BaMnSn2 (I4/mmm)

BaMnSn2 was built from BaMnSb2 (I4/mmm) by replacing Sb by Sn.

How was it computed?
Structure relaxed by PBEsol in a DFT program. Relaxed separately: the machine-learned potential PET-OMat-S.

Computing times, on virtual CPUs of a shared Intel Xeon (Granite Rapids) server
Method | k-points | One run
PBEsol | 8×8×8 | 3 min on 2 CPUs
PET-OMat-S | n/a | under 1 s on 1 CPU
One run is the wall time to compute the 8-atom cell from scratch, at fixed geometry with those k-points, plus any analysis of its bands, orbitals and charges, which differs between methods.

The density of states is a broadened average over interpolated bands, and can be 20% or more from the value at the Fermi level itself. The formation energy's elemental references include antiferromagnetic fcc Mn. Bulk BaMnSn2 was computed with one antiparallel order, which can lower its symmetry. At its relaxed geometry under PBEsol, the parallel order ends about 65 meV per magnetic atom higher, and no other order was tried.

Where are the atoms?
The crystal is tetragonal (I4/mmm). Its primitive cell in fractional coordinates:
a, b, c = 4.401, 4.401, 12.49 Å; α, β, γ = 100.15°, 79.85°, 90°
Mn 0.25 0.25 0.5
Mn 0.75 0.75 0.5
Sn 0.6894 0.3106 0.6211
Sn 0.3106 0.6894 0.3789
Sn 0 0.5 0
Sn 0.5 0 0
Ba 0.8755 0.1245 0.249
Ba 0.1245 0.8755 0.751

What does the calculation predict?
Property | Method and value
Formation energy (eV/atom) | PBEsol gives −0.182, PET-OMat-S gives −0.210
Volume per atom (Å³) | PBEsol gives 29.28, PET-OMat-S gives 31.75
Bulk modulus (GPa) | PET-OMat-S gives 31
Density of states at E_F (states/eV per atom) | PBEsol gives 0.83

It has no band gap in PBEsol.

What is known of its stability?
At 0 K, PET-OMat-S finds a vibration that is very soft or unstable.